Relaxed structures: FeAuZn

Films of FeAuZn were cut with (001), (100), (110) or (101) faces. Each has the bulk's composition, and bare surfaces. Indices refer to the conventional cell of the ordered crystal (P4/nmm). The in-plane lattice was held at the bulk's, and all atoms relaxed.

The (001) surface of FeAuZn (P4/nmm), 9.5 Å film, spin-polarized, relaxed in r2SCAN:
6
Lattice="3.0562 0 0 0 3.0562 0 0 0 20.398" pbc="T T F"
Au 0 1.528 6.644
Zn 1.528 0 8.135
Fe 0 1.528 9.646
Fe 1.528 0 10.752
Zn 0 1.528 12.262
Au 1.528 0 13.754

The (001) surface of FeAuZn (P4/nmm), 9.5 Å film, spin-polarized, relaxed in PBEsol:
6
Lattice="2.9527 0 0 0 2.9527 0 0 0 20.398" pbc="T T F"
Au 0 1.476 6.526
Zn 1.476 0 8.139
Fe 0 1.476 9.631
Fe 1.476 0 10.767
Zn 0 1.476 12.259
Au 1.476 0 13.872

The (100) surface of FeAuZn (P4/nmm), 11.8 Å film, spin-polarized, relaxed in r2SCAN:
24
Lattice="3.0562 0 0 0 9.2619 0 0 0 23.3291" pbc="T T F"
Zn 1.528 7.376 6.31
Au 1.528 3.417 6.367
Fe 1.528 0.689 6.522
Au 0 5.62 7.473
Fe 0 8.681 7.828
Zn 0 2.144 8.039
Zn 1.528 7.111 9.237
Fe 1.528 0.53 9.36
Au 1.528 3.807 9.472
Zn 0 2.028 10.832
Au 0 5.769 10.905
Fe 0 8.658 10.873
Au 1.528 3.492 12.424
Fe 1.528 0.604 12.456
Zn 1.528 7.234 12.497
Au 0 5.455 13.857
Fe 0 8.732 13.969
Zn 0 2.151 14.093
Zn 1.528 7.118 15.29
Fe 1.528 0.581 15.501
Au 1.528 3.642 15.856
Fe 0 8.573 16.807
Zn 0 1.886 17.019
Au 0 5.845 16.962

The (100) surface of FeAuZn (P4/nmm), 11.8 Å film, spin-polarized, relaxed in PBEsol:
24
Lattice="2.9527 0 0 0 9.4763 0 0 0 23.3291" pbc="T T F"
Au 1.476 3.477 6.523
Fe 1.476 0.698 6.637
Zn 1.476 7.54 6.559
Au 0 5.691 7.662
Fe 0 8.973 7.939
Zn 0 2.114 8.145
Zn 1.476 7.394 9.321
Fe 1.476 0.59 9.524
Au 1.476 3.824 9.544
Zn 0 2.059 10.946
Au 0 5.851 10.853
Fe 0 8.863 10.882
Fe 1.476 0.613 12.448
Zn 1.476 7.417 12.383
Au 1.476 3.625 12.476
Au 0 5.653 13.785
Fe 0 8.887 13.805
Zn 0 2.083 14.008
Zn 1.476 7.363 15.184
Fe 1.476 0.504 15.39
Au 1.476 3.785 15.667
Fe 0 8.778 16.693
Zn 0 1.936 16.77
Au 0 5.999 16.806

The (110) surface of FeAuZn (P4/nmm), 8.3 Å film, spin-polarized, relaxed in r2SCAN:
24
Lattice="9.2619 0 0 0 4.3221 0 0 0 19.2604" pbc="T T F"
Zn 7.22 1.081 6.252
Zn 2.042 3.242 6.252
Au 3.501 1.081 6.38
Au 5.76 3.242 6.38
Fe 0.637 1.081 6.49
Fe 8.625 3.242 6.49
Au 5.62 1.081 8.474
Fe 8.692 1.081 8.54
Fe 0.57 3.242 8.54
Au 3.641 3.242 8.474
Zn 2.097 1.081 8.648
Zn 7.165 3.242 8.648
Zn 7.165 1.081 10.612
Zn 2.097 3.242 10.612
Fe 0.57 1.081 10.721
Fe 8.692 3.242 10.721
Au 3.641 1.081 10.787
Au 5.62 3.242 10.787
Fe 8.625 1.081 12.771
Fe 0.637 3.242 12.771
Au 5.76 1.081 12.881
Au 3.501 3.242 12.881
Zn 2.042 1.081 13.008
Zn 7.22 3.242 13.008

The (110) surface of FeAuZn (P4/nmm), 8.3 Å film, spin-polarized, relaxed in PBEsol:
24
Lattice="9.4763 0 0 0 4.1757 0 0 0 19.2604" pbc="T T F"
Zn 7.45 1.044 6.343
Zn 2.027 3.132 6.343
Au 3.587 1.044 6.507
Au 5.889 3.132 6.507
Fe 0.616 1.044 6.629
Fe 8.861 3.132 6.629
Au 5.74 1.044 8.525
Au 3.736 3.132 8.525
Fe 8.891 1.044 8.565
Fe 0.585 3.132 8.565
Zn 2.088 1.044 8.664
Zn 7.389 3.132 8.664
Zn 7.389 1.044 10.596
Zn 2.088 3.132 10.596
Fe 0.585 1.044 10.695
Au 3.736 1.044 10.735
Au 5.74 3.132 10.735
Fe 8.891 3.132 10.695
Fe 8.861 1.044 12.631
Fe 0.616 3.132 12.631
Au 5.889 1.044 12.753
Au 3.587 3.132 12.753
Zn 2.027 1.044 12.917
Zn 7.45 3.132 12.917

The (101) surface of FeAuZn (P4/nmm), 11.3 Å film, spin-polarized, relaxed in r2SCAN:
24
Lattice="9.7517 0 0 0 3.0562 0 0 0 24.0721" pbc="T T F"
Zn 7.348 0 6.593
Fe 0.16 0 7.267
Au 5.331 1.528 7.331
Au 2.922 0 7.564
Fe 8.41 1.528 8.28
Zn 1.333 1.528 8.986
Zn 6.511 0 9.277
Fe 9.14 0 10.027
Au 4.529 1.528 10.194
Au 2.184 0 10.969
Fe 7.551 1.528 11.119
Zn 0.249 1.528 11.985
Zn 5.625 0 12.087
Fe 8.075 0 12.953
Au 3.689 1.528 13.103
Au 1.345 0 13.878
Fe 6.486 1.528 14.045
Zn 9.114 1.528 14.795
Zn 4.541 0 15.086
Fe 7.216 0 15.792
Au 2.951 1.528 16.508
Au 0.542 0 16.742
Fe 5.714 1.528 16.805
Zn 8.278 1.528 17.479

The (101) surface of FeAuZn (P4/nmm), 11.3 Å film, spin-polarized, relaxed in PBEsol:
24
Lattice="9.9256 0 0 0 2.9527 0 0 0 24.0721" pbc="T T F"
Zn 7.502 0 6.767
Fe 0.125 0 7.448
Au 5.405 1.476 7.353
Au 2.969 0 7.741
Fe 8.594 1.476 8.456
Zn 1.294 1.476 9.121
Zn 6.617 0 9.336
Au 4.425 1.476 10.053
Fe 9.352 0 10.216
Au 2.131 0 11.127
Fe 7.74 1.476 11.082
Zn 5.788 0 11.88
Zn 0.19 1.476 12.192
Au 3.847 1.476 12.945
Fe 8.164 0 12.99
Fe 6.552 1.476 13.856
Au 1.554 0 14.019
Zn 9.287 1.476 14.736
Zn 4.685 0 14.951
Fe 7.31 0 15.616
Au 3.01 1.476 16.331
Fe 5.854 1.476 16.624
Au 0.574 0 16.719
Zn 8.403 1.476 17.305
